Crystal record: PdNiAu2Sn4 (P-3m1)

The starting structure is that of NiAuSn2 (P-3m1), with 1/2 of the Ni replaced by Pd in one ordered arrangement.

How was it computed?
The geometry is from PBEsol (Quantum ESPRESSO, 60 Ry cutoff) under symmetry constraints. Values from the machine-learned potential MACE-MPA-0 follow a separate relaxation.

Computing times, on virtual CPUs of a shared server
Method | k-points | One run
PBEsol (Quantum ESPRESSO) | 10×10×4 | 7.8 min on 8 CPUs
MACE-MPA-0 | n/a | under 1 s on 1 CPU
One run is the wall time to compute the 8-atom cell from scratch, at fixed geometry with those k-points, plus any analysis of its bands, orbitals and charges, which differs between methods.

The density of states is a broadened average over interpolated bands, and can be 20% or more from the value at the Fermi level itself. The properties listed below are for a state with no moment on Ni.

Where are the atoms?
{"space_group": "P-3m1 (No. 164)", "abc_angstrom": [4.129, 4.129, 10.849], "angles": [90, 90, 120], "sites": [["Ni", "1b", 0, 0, 0.5], ["Pd", "1a", 0, 0, 0], ["Sn", "2d", 0.3333, 0.6667, 0.1217], ["Sn", "2d", 0.6667, 0.3333, 0.3969], ["Au", "2c", 0, 0, 0.259]]}

What is known of its stability?
At 0 K, MACE-MPA-0 finds no imaginary vibration in a supercell of 32 atoms.

What does the calculation predict?
Property | PBEsol | MACE-MPA-0
Formation energy (eV/atom) | −0.332 | −0.297
Volume per atom (Å³) | 20.02 | 21.28
Bulk modulus (GPa) | n/a | 85
Density of states at E_F (states/eV per atom) | 0.41 | n/a

It has no band gap in PBEsol.